Relaxed structures: Ta2Mo3Co3

Hydrostatic pressure was applied to Ta2Mo3Co3. The atoms and the lattice relaxed at each pressure.

Ta2Mo3Co3 (Amm2), at 2.5 GPa, relaxed in PBE (VASP):
{"group": "Amm2", "cell": {"a": 4.369, "b": 5.201, "c": 10.135}, "sites": [["Co", "2a", 0, 0, 0.8376], ["Co", "4e", 0.5, 0.2497, 0.4229], ["Mo", "2b", 0.5, 0, 0.1678], ["Mo", "4d", 0, 0.2445, 0.5626], ["Ta", "2a", 0, 0, 0.3193], ["Ta", "2b", 0.5, 0, 0.7042]]}

Ta2Mo3Co3 (Amm2), at 5 GPa, relaxed in PBE (VASP):
{"group": "Amm2", "cell": {"a": 4.354, "b": 5.186, "c": 10.091}, "sites": [["Co", "2a", 0, 0, 0.8373], ["Co", "4e", 0.5, 0.2496, 0.4231], ["Mo", "2b", 0.5, 0, 0.1679], ["Mo", "4d", 0, 0.2447, 0.5627], ["Ta", "2a", 0, 0, 0.3194], ["Ta", "2b", 0.5, 0, 0.7038]]}

Ta2Mo3Co3 (Amm2), at 7.5 GPa, relaxed in PBE (VASP):
{"group": "Amm2", "cell": {"a": 4.341, "b": 5.171, "c": 10.049}, "sites": [["Co", "2a", 0, 0, 0.837], ["Co", "4e", 0.5, 0.2495, 0.4232], ["Mo", "2b", 0.5, 0, 0.168], ["Mo", "4d", 0, 0.2448, 0.5628], ["Ta", "2a", 0, 0, 0.3195], ["Ta", "2b", 0.5, 0, 0.7035]]}

Ta2Mo3Co3 (Amm2), at 10 GPa, relaxed in PBE (VASP):
{"group": "Amm2", "cell": {"a": 4.327, "b": 5.157, "c": 10.009}, "sites": [["Co", "2a", 0, 0, 0.8367], ["Co", "4e", 0.5, 0.2494, 0.4234], ["Mo", "2b", 0.5, 0, 0.168], ["Mo", "4d", 0, 0.2449, 0.5628], ["Ta", "2a", 0, 0, 0.3196], ["Ta", "2b", 0.5, 0, 0.7032]]}
